Relaxed structures: Ru5Si3

In Ru5Si3, one Ru atom in 20 (next to 8 Ru and 6 Si) was replaced by Sn or Bi. All runs used one cell of 32 atoms, in which the atoms and the lattice relaxed.

Ru5Si3 (Pbam), relaxed in MS-PBEl (VASP):
{"group": "Pbam", "cell": {"a": 5.208, "b": 9.783, "c": 4.028}, "sites": [["Ru", "2a", 0, 0, 0], ["Ru", "4g", 0.157, 0.272, 0], ["Ru", "4h", 0.1649, 0.6102, 0.5], ["Si", "2c", 0, 0.5, 0], ["Si", "4h", 0.1353, 0.8654, 0.5]]}

Sn substituting for Ru (next to 8 Ru and 6 Si) in Ru5Si3 (Pbam), 1 in 20, relaxed in r2SCAN (VASP):
{"group": "C2/m", "cell": {"a": 10.702, "b": 8.045, "c": 9.828, "beta": 91.09}, "sites": [["Ru", "2b", 0, 0.5, 0], ["Ru", "4i", 0.0751, 0, 0.2806], ["Ru", "4i", 0.0761, 0.5, 0.2743], ["Ru", "4i", 0.1717, 0, 0.7831], ["Ru", "4i", 0.1783, 0.5, 0.7661], ["Ru", "4i", 0.25, 0.5, 0.4943], ["Ru", "8j", 0.0857, 0.2489, 0.6049], ["Ru", "8j", 0.1619, 0.2413, 0.1025], ["Si", "2c", 0, 0, 0.5], ["Si", "2d", 0, 0.5, 0.5], ["Si", "4i", 0.2251, 0.5, 0.0013], ["Si", "8j", 0.0592, 0.2678, 0.8437], ["Si", "8j", 0.1912, 0.2493, 0.3553], ["Sn", "2a", 0, 0, 0]]}

Sn substituting for Ru (next to 8 Ru and 6 Si) in Ru5Si3 (Pbam), 1 in 20, relaxed in PBEsol (VASP):
{"group": "C2/m", "cell": {"a": 10.589, "b": 8.046, "c": 9.801, "beta": 91.19}, "sites": [["Ru", "2b", 0, 0.5, 0], ["Ru", "4i", 0.0739, 0, 0.2792], ["Ru", "4i", 0.0752, 0.5, 0.2735], ["Ru", "4i", 0.173, 0, 0.7806], ["Ru", "4i", 0.1797, 0.5, 0.7653], ["Ru", "4i", 0.2498, 0, 0.505], ["Ru", "8j", 0.0861, 0.2491, 0.6054], ["Ru", "8j", 0.1617, 0.2421, 0.1031], ["Si", "2c", 0, 0, 0.5], ["Si", "2d", 0, 0.5, 0.5], ["Si", "4i", 0.2268, 0.5, 0.0015], ["Si", "8j", 0.0639, 0.2675, 0.8467], ["Si", "8j", 0.187, 0.2496, 0.3578], ["Sn", "2a", 0, 0, 0]]}

Sn substituting for Ru (next to 8 Ru and 6 Si) in Ru5Si3 (Pbam), 1 in 20, relaxed in MS-PBEl (VASP):
{"group": "C2/m", "cell": {"a": 10.582, "b": 8.083, "c": 9.814, "beta": 91.22}, "sites": [["Ru", "2b", 0, 0.5, 0], ["Ru", "4i", 0.0733, 0, 0.2783], ["Ru", "4i", 0.0749, 0.5, 0.2734], ["Ru", "4i", 0.1737, 0, 0.7807], ["Ru", "4i", 0.18, 0.5, 0.7648], ["Ru", "4i", 0.2495, 0, 0.5046], ["Ru", "8j", 0.086, 0.249, 0.6059], ["Ru", "8j", 0.1621, 0.2426, 0.1038], ["Si", "2c", 0, 0, 0.5], ["Si", "2d", 0, 0.5, 0.5], ["Si", "4i", 0.227, 0.5, 0.0009], ["Si", "8j", 0.0654, 0.2677, 0.8478], ["Si", "8j", 0.1854, 0.2495, 0.3595], ["Sn", "2a", 0, 0, 0]]}

Bi substituting for Ru (next to 8 Ru and 6 Si) in Ru5Si3 (Pbam), 1 in 20, relaxed in r2SCAN (VASP):
{"group": "C2/m", "cell": {"a": 10.716, "b": 8.04, "c": 9.941, "beta": 91.19}, "sites": [["Bi", "2a", 0, 0, 0], ["Ru", "2b", 0, 0.5, 0], ["Ru", "4i", 0.0742, 0.5, 0.2759], ["Ru", "4i", 0.0748, 0, 0.2844], ["Ru", "4i", 0.174, 0, 0.7774], ["Ru", "4i", 0.1801, 0.5, 0.7664], ["Ru", "4i", 0.2481, 0.5, 0.4932], ["Ru", "8j", 0.0862, 0.2489, 0.6029], ["Ru", "8j", 0.1639, 0.2438, 0.1058], ["Si", "2c", 0, 0, 0.5], ["Si", "2d", 0, 0.5, 0.5], ["Si", "4i", 0.2239, 0.5, 0.0025], ["Si", "8j", 0.0573, 0.271, 0.8367], ["Si", "8j", 0.1922, 0.2493, 0.3549]]}

Bi substituting for Ru (next to 8 Ru and 6 Si) in Ru5Si3 (Pbam), 1 in 20, relaxed in PBEsol (VASP):
{"group": "C2/m", "cell": {"a": 10.603, "b": 8.051, "c": 9.888, "beta": 91.44}, "sites": [["Bi", "2a", 0, 0, 0], ["Ru", "2b", 0, 0.5, 0], ["Ru", "4i", 0.0731, 0.5, 0.2746], ["Ru", "4i", 0.0732, 0, 0.2826], ["Ru", "4i", 0.1754, 0, 0.7755], ["Ru", "4i", 0.1822, 0.5, 0.7653], ["Ru", "4i", 0.2484, 0.5, 0.4942], ["Ru", "8j", 0.0868, 0.249, 0.6039], ["Ru", "8j", 0.1632, 0.2444, 0.1056], ["Si", "2c", 0, 0, 0.5], ["Si", "2d", 0, 0.5, 0.5], ["Si", "4i", 0.2255, 0.5, 0.0027], ["Si", "8j", 0.0636, 0.2708, 0.8414], ["Si", "8j", 0.1871, 0.2498, 0.3579]]}

Bi substituting for Ru (next to 8 Ru and 6 Si) in Ru5Si3 (Pbam), 1 in 20, relaxed in MS-PBEl (VASP):
{"group": "C2/m", "cell": {"a": 10.595, "b": 8.082, "c": 9.904, "beta": 91.53}, "sites": [["Bi", "2a", 0, 0, 0], ["Ru", "2b", 0, 0.5, 0], ["Ru", "4i", 0.0724, 0, 0.2819], ["Ru", "4i", 0.0724, 0.5, 0.2744], ["Ru", "4i", 0.1766, 0, 0.775], ["Ru", "4i", 0.1828, 0.5, 0.7648], ["Ru", "4i", 0.2487, 0.5, 0.495], ["Ru", "8j", 0.0868, 0.2491, 0.6046], ["Ru", "8j", 0.1632, 0.2445, 0.1056], ["Si", "2c", 0, 0, 0.5], ["Si", "2d", 0, 0.5, 0.5], ["Si", "4i", 0.2256, 0.5, 0.0025], ["Si", "8j", 0.0657, 0.2708, 0.8428], ["Si", "8j", 0.1854, 0.25, 0.3594]]}
